Relaxed structures: TiNiCuAl

In TiNiCuAl at 8 GPa, every Cu atom was replaced by Co, Ag, Ir or Pt. Each began in the structure of TiNiCuAl, and the atoms and the lattice relaxed at 8 GPa within its symmetry.

TiNiCuAl (F-43m), at 8 GPa, relaxed in BEEF-vdW (VASP):
{"group": "F-43m", "cell": {"a": 5.878}, "sites": [["Al", "4b", 0, 0, 0.5], ["Cu", "4c", 0.25, 0.25, 0.25], ["Ni", "4d", 0.25, 0.25, 0.75], ["Ti", "4a", 0, 0, 0]]}

TiNiCuAl (F-43m), at 8 GPa, relaxed in optB88-vdW (VASP):
{"group": "F-43m", "cell": {"a": 5.854}, "sites": [["Al", "4b", 0, 0, 0.5], ["Cu", "4d", 0.25, 0.25, 0.75], ["Ni", "4c", 0.25, 0.25, 0.25], ["Ti", "4a", 0, 0, 0]]}

TiNiCuAl (F-43m), at 8 GPa, relaxed in vdW-DF-cx (SIESTA):
{"group": "F-43m", "cell": {"a": 5.831}, "sites": [["Al", "4b", 0, 0, 0.5], ["Cu", "4d", 0.25, 0.25, 0.75], ["Ni", "4c", 0.25, 0.25, 0.25], ["Ti", "4a", 0, 0, 0]]}

TiNiCoAl (F-43m), at 8 GPa, relaxed in r2SCAN (our DFT code):
{"group": "F-43m", "cell": {"a": 5.738}, "sites": [["Al", "4b", 0, 0, 0.5], ["Co", "4d", 0.25, 0.25, 0.75], ["Ni", "4c", 0.25, 0.25, 0.25], ["Ti", "4a", 0, 0, 0]]}

TiNiCoAl (F-43m), at 8 GPa, relaxed in PBEsol (our DFT code):
{"group": "F-43m", "cell": {"a": 5.719}, "sites": [["Al", "4b", 0, 0, 0.5], ["Co", "4c", 0.25, 0.25, 0.25], ["Ni", "4d", 0.25, 0.25, 0.75], ["Ti", "4a", 0, 0, 0]]}

TiNiCoAl (F-43m), at 8 GPa, relaxed in BEEF-vdW (VASP):
{"group": "F-43m", "cell": {"a": 5.788}, "sites": [["Al", "4b", 0, 0, 0.5], ["Co", "4c", 0.25, 0.25, 0.25], ["Ni", "4d", 0.25, 0.25, 0.75], ["Ti", "4a", 0, 0, 0]]}

TiNiCoAl (F-43m), at 8 GPa, relaxed in SCAN (GPAW):
{"group": "F-43m", "cell": {"a": 5.726}, "sites": [["Al", "4b", 0, 0, 0.5], ["Co", "4d", 0.25, 0.25, 0.75], ["Ni", "4c", 0.25, 0.25, 0.25], ["Ti", "4a", 0, 0, 0]]}

TiNiCoAl (F-43m), at 8 GPa, relaxed in HSE06 (our DFT code):
{"group": "F-43m", "cell": {"a": 5.723}, "sites": [["Al", "4b", 0, 0, 0.5], ["Co", "4d", 0.25, 0.25, 0.75], ["Ni", "4c", 0.25, 0.25, 0.25], ["Ti", "4a", 0, 0, 0]]}

TiNiAgAl (F-43m), at 8 GPa, relaxed in r2SCAN (our DFT code):
{"group": "F-43m", "cell": {"a": 6.042}, "sites": [["Ag", "4d", 0.25, 0.25, 0.75], ["Al", "4b", 0, 0, 0.5], ["Ni", "4c", 0.25, 0.25, 0.25], ["Ti", "4a", 0, 0, 0]]}

TiNiAgAl (F-43m), at 8 GPa, relaxed in PBEsol (our DFT code):
{"group": "F-43m", "cell": {"a": 6.015}, "sites": [["Ag", "4d", 0.25, 0.25, 0.75], ["Al", "4b", 0, 0, 0.5], ["Ni", "4c", 0.25, 0.25, 0.25], ["Ti", "4a", 0, 0, 0]]}

TiNiAgAl (F-43m), at 8 GPa, relaxed in BEEF-vdW (VASP):
{"group": "F-43m", "cell": {"a": 6.099}, "sites": [["Ag", "4c", 0.25, 0.25, 0.25], ["Al", "4b", 0, 0, 0.5], ["Ni", "4d", 0.25, 0.25, 0.75], ["Ti", "4a", 0, 0, 0]]}

TiNiAgAl (F-43m), at 8 GPa, relaxed in SCAN (GPAW):
{"group": "F-43m", "cell": {"a": 6.02}, "sites": [["Ag", "4d", 0.25, 0.25, 0.75], ["Al", "4b", 0, 0, 0.5], ["Ni", "4c", 0.25, 0.25, 0.25], ["Ti", "4a", 0, 0, 0]]}

TiNiAgAl (F-43m), at 8 GPa, relaxed in HSE06 (our DFT code):
{"group": "F-43m", "cell": {"a": 6.043}, "sites": [["Ag", "4d", 0.25, 0.25, 0.75], ["Al", "4b", 0, 0, 0.5], ["Ni", "4c", 0.25, 0.25, 0.25], ["Ti", "4a", 0, 0, 0]]}

TiNiIrAl (F-43m), at 8 GPa, relaxed in r2SCAN (our DFT code):
{"group": "F-43m", "cell": {"a": 5.93}, "sites": [["Al", "4b", 0, 0, 0.5], ["Ir", "4c", 0.25, 0.25, 0.25], ["Ni", "4d", 0.25, 0.25, 0.75], ["Ti", "4a", 0, 0, 0]]}

TiNiIrAl (F-43m), at 8 GPa, relaxed in PBEsol (our DFT code):
{"group": "F-43m", "cell": {"a": 5.909}, "sites": [["Al", "4b", 0, 0, 0.5], ["Ir", "4c", 0.25, 0.25, 0.25], ["Ni", "4d", 0.25, 0.25, 0.75], ["Ti", "4a", 0, 0, 0]]}

TiNiIrAl (F-43m), at 8 GPa, relaxed in BEEF-vdW (VASP):
{"group": "F-43m", "cell": {"a": 5.974}, "sites": [["Al", "4b", 0, 0, 0.5], ["Ir", "4d", 0.25, 0.25, 0.75], ["Ni", "4c", 0.25, 0.25, 0.25], ["Ti", "4a", 0, 0, 0]]}

TiNiIrAl (F-43m), at 8 GPa, relaxed in SCAN (GPAW):
{"group": "F-43m", "cell": {"a": 5.901}, "sites": [["Al", "4b", 0, 0, 0.5], ["Ir", "4c", 0.25, 0.25, 0.25], ["Ni", "4d", 0.25, 0.25, 0.75], ["Ti", "4a", 0, 0, 0]]}

TiNiIrAl (F-43m), at 8 GPa, relaxed in HSE06 (our DFT code):
{"group": "F-43m", "cell": {"a": 5.92}, "sites": [["Al", "4b", 0, 0, 0.5], ["Ir", "4d", 0.25, 0.25, 0.75], ["Ni", "4c", 0.25, 0.25, 0.25], ["Ti", "4a", 0, 0, 0]]}

TiNiPtAl (F-43m), at 8 GPa, relaxed in r2SCAN (our DFT code):
{"group": "F-43m", "cell": {"a": 5.983}, "sites": [["Al", "4b", 0, 0, 0.5], ["Ni", "4c", 0.25, 0.25, 0.25], ["Pt", "4d", 0.25, 0.25, 0.75], ["Ti", "4a", 0, 0, 0]]}

TiNiPtAl (F-43m), at 8 GPa, relaxed in PBEsol (our DFT code):
{"group": "F-43m", "cell": {"a": 5.96}, "sites": [["Al", "4b", 0, 0, 0.5], ["Ni", "4c", 0.25, 0.25, 0.25], ["Pt", "4d", 0.25, 0.25, 0.75], ["Ti", "4a", 0, 0, 0]]}

TiNiPtAl (F-43m), at 8 GPa, relaxed in BEEF-vdW (VASP):
{"group": "F-43m", "cell": {"a": 6.031}, "sites": [["Al", "4b", 0, 0, 0.5], ["Ni", "4c", 0.25, 0.25, 0.25], ["Pt", "4d", 0.25, 0.25, 0.75], ["Ti", "4a", 0, 0, 0]]}

TiNiPtAl (F-43m), at 8 GPa, relaxed in optB88-vdW (VASP):
{"group": "F-43m", "cell": {"a": 6.015}, "sites": [["Al", "4b", 0, 0, 0.5], ["Ni", "4c", 0.25, 0.25, 0.25], ["Pt", "4d", 0.25, 0.25, 0.75], ["Ti", "4a", 0, 0, 0]]}

TiNiPtAl (F-43m), at 8 GPa, relaxed in SCAN (GPAW):
{"group": "F-43m", "cell": {"a": 5.947}, "sites": [["Al", "4b", 0, 0, 0.5], ["Ni", "4d", 0.25, 0.25, 0.75], ["Pt", "4c", 0.25, 0.25, 0.25], ["Ti", "4a", 0, 0, 0]]}

TiNiPtAl (F-43m), at 8 GPa, relaxed in HSE06 (our DFT code):
{"group": "F-43m", "cell": {"a": 5.975}, "sites": [["Al", "4b", 0, 0, 0.5], ["Ni", "4d", 0.25, 0.25, 0.75], ["Pt", "4c", 0.25, 0.25, 0.25], ["Ti", "4a", 0, 0, 0]]}

TiNiPtAl (F-43m), at 8 GPa, relaxed in vdW-DF-cx (SIESTA):
{"group": "F-43m", "cell": {"a": 5.989}, "sites": [["Al", "4b", 0, 0, 0.5], ["Ni", "4d", 0.25, 0.25, 0.75], ["Pt", "4c", 0.25, 0.25, 0.25], ["Ti", "4a", 0, 0, 0]]}
